Na2CuBi (Cmcm)

Na2CuBi was built from Na2AuBi (Cmcm) by replacing Au by Cu.

Structure relaxed by PBEsol in a DFT program. Relaxed separately: the hybrid HSE06, the machine-learned potential SevenNet-0 and r2SCAN.

Computing times, on virtual CPUs of a shared Intel Xeon server
Method | k-points | One run
PBEsol | 7×7×7 | 3 min on 1 CPU
r2SCAN | 7×7×7 | 3 min on 1 CPU
HSE06 | 7×7×7 | 2.2 min on 12 CPUs
HISS | 7×7×7 | 2.2 min on 12 CPUs
SevenNet-0 | n/a | under 1 s on 1 CPU
One run is the wall time to compute the 8-atom cell from scratch, at fixed geometry with those k-points, plus any analysis of its bands, orbitals and charges, which differs between methods.

Spin-orbit coupling is left out of the properties listed below, though the crystal holds Bi.

The crystal is orthorhombic (Cmcm). Its primitive cell in POSCAR format:
Na2CuBi
1.0
4.7277 -3.8408 0
4.7277 3.8408 0
0 0 5.5297
Na Cu Bi
4 2 2
Direct
0.8337 0.5231 0.25
0.1663 0.4769 0.75
0.5231 0.8337 0.75
0.4769 0.1663 0.25
0 0 0
0 0 0.5
0.2835 0.7165 0.25
0.7165 0.2835 0.75

At 0 K, PBEsol finds no imaginary vibration at the zone centre.

Property | PBEsol | HSE06 | SevenNet-0 | r2SCAN
Band gap (eV) | 0.38 | 0.96 | n/a | 0.66
Formation energy (eV/atom) | −0.162 | −0.296 | −0.206 | −0.265
Volume per atom (Å³) | 25.10 | 26.11 | 25.99 | 25.57
Bulk modulus (GPa) | n/a | n/a | 22 | 25
Harmonic-mean electron mass (m_e) | n/a | n/a | n/a | 0.395
Harmonic-mean hole mass (m_e) | n/a | 0.37 | n/a | 0.40
Shear modulus (GPa) | n/a | n/a | 9 | 14
Debye temperature from elasticity (K) | n/a | n/a | 152 | 187
Highest TO phonon at Γ (cm⁻¹) | 223 | n/a | 221 | 223

In PBEsol the gap is indirect; the valence edge is mainly Bi p; the conduction edge is mainly Na s and Cu p.